Mg3RuPd2Si3 (P-62m)

This crystal was built from Mg3RuPd2Sn3 (P-62m) by replacing Sn by Si.

How was it computed?
Structure relaxed by r2SCAN in our DFT code. Relaxed separately: PBEsol (our DFT code) and the machine-learned potential PET-OMAD-S.

Computing times, on virtual CPUs of a shared AMD EPYC server
Method | k-points | One run
r2SCAN (our DFT code) | 5×5×10 | 42 s on 1 CPU
r2SCAN (GPAW) | 5×5×10 | not given
PBEsol (our DFT code) | 5×5×10 | 28 s on 1 CPU
SCAN (VASP) | 5×5×10 | not given
TM (VASP) | 5×5×10 | not given
HSE06 (our DFT code) | 5×5×10 | 83 s on 4 CPUs
HSE12s (our DFT code) | 5×5×10 | 75 s on 4 CPUs
PET-OMAD-S | n/a | under 1 s on 1 CPU
One run is the wall time to compute the 9-atom cell from scratch, at fixed geometry with those k-points, plus any analysis of its bands, orbitals and charges, which differs between methods.

The density of states is a broadened average over interpolated bands, and can be 20% or more from the value at the Fermi level itself.

Where are the atoms?
The crystal is hexagonal (P-62m). Its primitive cell in fractional coordinates:
a, b, c = 7.102, 7.102, 3.122 Å; α, β, γ = 90°, 90°, 120°
Mg 0 0.6143 0
Mg 0.6143 0 0
Mg 0.3857 0.3857 0
Ru 0 0 0
Pd 0.6667 0.3333 0.5
Pd 0.3333 0.6667 0.5
Si 0 0.2745 0.5
Si 0.2745 0 0.5
Si 0.7255 0.7255 0.5

What does the calculation predict?
Property | r2SCAN | PBEsol | PET-OMAD-S
Formation energy (eV/atom) | −0.486 | −0.528 | −0.548
Volume per atom (Å³) | 15.15 | 14.99 | 14.89
Bulk modulus (GPa) | n/a | n/a | 128
Density of states at E_F (states/eV per atom) | 0.41 | 0.43 | n/a
Highest phonon at Γ (cm⁻¹) | n/a | 374 | 375

It has no band gap in r2SCAN. It has none in HSE06 or HSE12s either.

What is known of its stability?
At 0 K, PBEsol finds no imaginary vibration at the zone centre.